Crystal record: CoCuAl12 (Cmmm)

CoCuAl12 was modelled from CuAl6 (I4/mmm; itself made from Al by substitution) by replacing 50% of the Cu by Co in an ordered pattern.

Method
VASP relaxed the cell in r2SCAN, with PBE PAW potentials (Al, Co, Cu), a 500 eV cutoff, Gaussian smearing of 0.1 eV. A copy was also relaxed with the machine-learned potential PET-OMat-S.

Computing times, on virtual CPUs of a shared Intel Xeon server
Method | k-points | One run
r2SCAN (VASP) | 9×8×8 | not given
r2SCAN (GPAW) | 9×8×8 | 25 min on 8 CPUs
r2SCAN-L (VASP) | 9×8×8 | not given
PET-OMat-S | n/a | under 1 s on 1 CPU
One run is the wall time to compute the 14-atom cell from scratch, at fixed geometry with those k-points, plus any analysis of its bands, orbitals and charges, which differs between methods.

The properties listed below are for a state with no moment on Co. The density of states is a broadened average over interpolated bands, and can be 20% or more from the value at the Fermi level itself.

Properties
Formation energy (eV/atom): r2SCAN gives −0.097, PET-OMat-S gives −0.097
Volume per atom (Å³): r2SCAN gives 14.82, PET-OMat-S gives 15.24
Bulk modulus (GPa): PET-OMat-S gives 88
Density of states within 0.4 eV of E_F (states/eV per atom): r2SCAN gives 0.36

It has no band gap in r2SCAN, and the states at the Fermi level are mainly Co d and Al p.

Stability
At 0 K, PET-OMat-S finds no imaginary vibration in a supercell of 56 atoms. Its r2SCAN energy of mixing from CuAl6 and CoAl6 in the I4/mmm structure is +8 meV/atom.

Structure
{"space_group": "Cmmm (No. 65)", "abc_angstrom": [3.951, 26.685, 3.936], "angles": [90, 90, 90], "sites": [["Al", "4j", 0, 0.2123, 0.5], ["Al", "4i", 0, 0.2877, 0], ["Al", "4i", 0, 0.1358, 0], ["Al", "4j", 0, 0.3642, 0.5], ["Al", "4j", 0, 0.0582, 0.5], ["Al", "4i", 0, 0.4418, 0], ["Co", "2a", 0, 0, 0], ["Cu", "2c", 0, 0.5, 0.5]]}